Relaxed structures: Li10N3Br

Biaxial strain was applied to Li10N3Br in the (0001) plane. Positive strain is tensile. The atoms and the rest of the lattice relaxed, so that the only stress is the imposed one.

Li10N3Br (P-6m2), relaxed in HSE06 (VASP):
{"group": "P-6m2", "cell": {"a": 7.334, "c": 3.839}, "sites": [["Br", "1b", 0, 0, 0.5], ["Li", "1e", "2/3", "1/3", 0], ["Li", "3j", 0.2212, 0.4423, 0], ["Li", "3j", 0.3366, 0.1683, 0], ["Li", "3k", 0.5083, 0.0165, 0.5], ["N", "3j", 0.5085, 0.017, 0]]}

Li10N3Br (P-6m2), relaxed in PBEsol (VASP):
{"group": "P-6m2", "cell": {"a": 7.342, "c": 3.834}, "sites": [["Br", "1b", 0, 0, 0.5], ["Li", "1e", "2/3", "1/3", 0], ["Li", "3j", 0.2212, 0.4425, 0], ["Li", "3j", 0.3337, 0.1668, 0], ["Li", "3k", 0.5085, 0.017, 0.5], ["N", "3j", 0.5088, 0.0176, 0]]}

Li10N3Br (P-6m2), relaxed in r2SCAN (VASP):
{"group": "P-6m2", "cell": {"a": 7.364, "c": 3.847}, "sites": [["Br", "1b", 0, 0, 0.5], ["Li", "1e", "2/3", "1/3", 0], ["Li", "3j", 0.2202, 0.4403, 0], ["Li", "3j", 0.3358, 0.1679, 0], ["Li", "3k", 0.5083, 0.0166, 0.5], ["N", "3j", 0.5087, 0.0175, 0]]}

Li10N3Br (P-6m2), relaxed in PBEsol+D3(BJ) (GPAW):
{"group": "P-6m2", "cell": {"a": 7.283, "c": 3.807}, "sites": [["Br", "1b", 0, 0, 0.5], ["Li", "1e", "2/3", "1/3", 0], ["Li", "3j", 0.2211, 0.4422, 0], ["Li", "3j", 0.3305, 0.1653, 0], ["Li", "3k", 0.5084, 0.0168, 0.5], ["N", "3j", 0.5088, 0.0176, 0]]}

Li10N3Br (P-6m2), -1% biaxial strain in the (0001) plane, relaxed in HSE06 (VASP):
{"group": "P-6m2", "cell": {"a": 7.26, "c": 3.844}, "sites": [["Br", "1b", 0, 0, 0.5], ["Li", "1e", "2/3", "1/3", 0], ["Li", "3j", 0.2211, 0.4421, 0], ["Li", "3j", 0.335, 0.1675, 0], ["Li", "3k", 0.5082, 0.0164, 0.5], ["N", "3j", 0.5085, 0.0169, 0]]}

Li10N3Br (P-6m2), -1% biaxial strain in the (0001) plane, relaxed in PBEsol (VASP):
{"group": "P-6m2", "cell": {"a": 7.269, "c": 3.84}, "sites": [["Br", "1b", 0, 0, 0.5], ["Li", "1e", "2/3", "1/3", 0], ["Li", "3j", 0.2211, 0.4422, 0], ["Li", "3j", 0.3322, 0.1661, 0], ["Li", "3k", 0.5085, 0.0169, 0.5], ["N", "3j", 0.5088, 0.0176, 0]]}

Li10N3Br (P-6m2), -1% biaxial strain in the (0001) plane, relaxed in r2SCAN (VASP):
{"group": "P-6m2", "cell": {"a": 7.291, "c": 3.852}, "sites": [["Br", "1b", 0, 0, 0.5], ["Li", "1e", "2/3", "1/3", 0], ["Li", "3j", 0.2205, 0.441, 0], ["Li", "3j", 0.3326, 0.1663, 0], ["Li", "3k", 0.5083, 0.0166, 0.5], ["N", "3j", 0.5087, 0.0173, 0]]}

Li10N3Br (P-6m2), -1% biaxial strain in the (0001) plane, relaxed in PBEsol+D3(BJ) (GPAW):
{"group": "P-6m2", "cell": {"a": 7.209, "c": 3.811}, "sites": [["Br", "1b", 0, 0, 0.5], ["Li", "1e", "2/3", "1/3", 0], ["Li", "3j", 0.2207, 0.4414, 0], ["Li", "3j", 0.3293, 0.1646, 0], ["Li", "3k", 0.5085, 0.0169, 0.5], ["N", "3j", 0.5088, 0.0177, 0]]}

Li10N3Br (P-6m2), +1% biaxial strain in the (0001) plane, relaxed in HSE06 (VASP):
{"group": "P-6m2", "cell": {"a": 7.407, "c": 3.834}, "sites": [["Br", "1b", 0, 0, 0.5], ["Li", "1e", "2/3", "1/3", 0], ["Li", "3j", 0.2213, 0.4426, 0], ["Li", "3j", 0.338, 0.169, 0], ["Li", "3k", 0.5082, 0.0164, 0.5], ["N", "3j", 0.5085, 0.0169, 0]]}

Li10N3Br (P-6m2), +1% biaxial strain in the (0001) plane, relaxed in PBEsol (VASP):
{"group": "P-6m2", "cell": {"a": 7.416, "c": 3.829}, "sites": [["Br", "1b", 0, 0, 0.5], ["Li", "1e", "2/3", "1/3", 0], ["Li", "3j", 0.2214, 0.4427, 0], ["Li", "3j", 0.3351, 0.1675, 0], ["Li", "3k", 0.5085, 0.017, 0.5], ["N", "3j", 0.5088, 0.0176, 0]]}

Li10N3Br (P-6m2), +1% biaxial strain in the (0001) plane, relaxed in r2SCAN (VASP):
{"group": "P-6m2", "cell": {"a": 7.438, "c": 3.845}, "sites": [["Br", "1b", 0, 0, 0.5], ["Li", "1e", "2/3", "1/3", 0], ["Li", "3j", 0.2201, 0.4401, 0], ["Li", "3j", 0.3382, 0.1691, 0], ["Li", "3k", 0.5082, 0.0164, 0.5], ["N", "3j", 0.5088, 0.0176, 0]]}

Li10N3Br (P-6m2), +1% biaxial strain in the (0001) plane, relaxed in PBEsol+D3(BJ) (GPAW):
{"group": "P-6m2", "cell": {"a": 7.355, "c": 3.803}, "sites": [["Br", "1b", 0, 0, 0.5], ["Li", "1e", "2/3", "1/3", 0], ["Li", "3j", 0.2212, 0.4425, 0], ["Li", "3j", 0.332, 0.166, 0], ["Li", "3k", 0.5085, 0.0171, 0.5], ["N", "3j", 0.5088, 0.0176, 0]]}

Li10N3Br (P-6m2), +2% biaxial strain in the (0001) plane, relaxed in HSE06 (VASP):
{"group": "P-6m2", "cell": {"a": 7.48, "c": 3.83}, "sites": [["Br", "1b", 0, 0, 0.5], ["Li", "1e", "2/3", "1/3", 0], ["Li", "3j", 0.2214, 0.4429, 0], ["Li", "3j", 0.3391, 0.1695, 0], ["Li", "3k", 0.5083, 0.0166, 0.5], ["N", "3j", 0.5085, 0.017, 0]]}

Li10N3Br (P-6m2), +2% biaxial strain in the (0001) plane, relaxed in PBEsol (VASP):
{"group": "P-6m2", "cell": {"a": 7.489, "c": 3.825}, "sites": [["Br", "1b", 0, 0, 0.5], ["Li", "1e", "2/3", "1/3", 0], ["Li", "3j", 0.2215, 0.4429, 0], ["Li", "3j", 0.3364, 0.1682, 0], ["Li", "3k", 0.5086, 0.0171, 0.5], ["N", "3j", 0.5088, 0.0176, 0]]}

Li10N3Br (P-6m2), +2% biaxial strain in the (0001) plane, relaxed in r2SCAN (VASP):
{"group": "P-6m2", "cell": {"a": 7.512, "c": 3.84}, "sites": [["Br", "1b", 0, 0, 0.5], ["Li", "1e", "2/3", "1/3", 0], ["Li", "3j", 0.2203, 0.4405, 0], ["Li", "3j", 0.3392, 0.1696, 0], ["Li", "3k", 0.5091, 0.0182, 0.5], ["N", "3j", 0.509, 0.0179, 0]]}

Li10N3Br (P-6m2), +2% biaxial strain in the (0001) plane, relaxed in PBEsol+D3(BJ) (GPAW):
{"group": "P-6m2", "cell": {"a": 7.428, "c": 3.8}, "sites": [["Br", "1b", 0, 0, 0.5], ["Li", "1e", "2/3", "1/3", 0], ["Li", "3j", 0.2214, 0.4427, 0], ["Li", "3j", 0.3334, 0.1667, 0], ["Li", "3k", 0.5086, 0.0172, 0.5], ["N", "3j", 0.5088, 0.0176, 0]]}

Li10N3Br (P-6m2), +2% biaxial strain in the (0001) plane, other dimensions held, relaxed in HSE06 (VASP):
{"group": "P-6m2", "cell": {"a": 7.48, "c": 3.839}, "sites": [["Br", "1b", 0, 0, 0.5], ["Li", "1e", "2/3", "1/3", 0], ["Li", "3j", 0.2215, 0.4429, 0], ["Li", "3j", 0.3391, 0.1696, 0], ["Li", "3k", 0.5083, 0.0165, 0.5], ["N", "3j", 0.5085, 0.017, 0]]}

Li10N3Br (P-6m2), +2% biaxial strain in the (0001) plane, other dimensions held, relaxed in PBEsol (VASP):
{"group": "P-6m2", "cell": {"a": 7.489, "c": 3.834}, "sites": [["Br", "1b", 0, 0, 0.5], ["Li", "1e", "2/3", "1/3", 0], ["Li", "3j", 0.2215, 0.443, 0], ["Li", "3j", 0.3364, 0.1682, 0], ["Li", "3k", 0.5085, 0.0171, 0.5], ["N", "3j", 0.5088, 0.0176, 0]]}

Li10N3Br (P-6m2), +2% biaxial strain in the (0001) plane, other dimensions held, relaxed in r2SCAN (VASP):
{"group": "P-6m2", "cell": {"a": 7.512, "c": 3.847}, "sites": [["Br", "1b", 0, 0, 0.5], ["Li", "1e", "2/3", "1/3", 0], ["Li", "3j", 0.2201, 0.4403, 0], ["Li", "3j", 0.3392, 0.1696, 0], ["Li", "3k", 0.5092, 0.0184, 0.5], ["N", "3j", 0.509, 0.018, 0]]}

Li10N3Br (P-6m2), +2% biaxial strain in the (0001) plane, other dimensions held, relaxed in PBEsol+D3(BJ) (GPAW):
{"group": "P-6m2", "cell": {"a": 7.428, "c": 3.807}, "sites": [["Br", "1b", 0, 0, 0.5], ["Li", "1e", "2/3", "1/3", 0], ["Li", "3j", 0.2214, 0.4428, 0], ["Li", "3j", 0.3334, 0.1667, 0], ["Li", "3k", 0.5086, 0.0171, 0.5], ["N", "3j", 0.5088, 0.0176, 0]]}
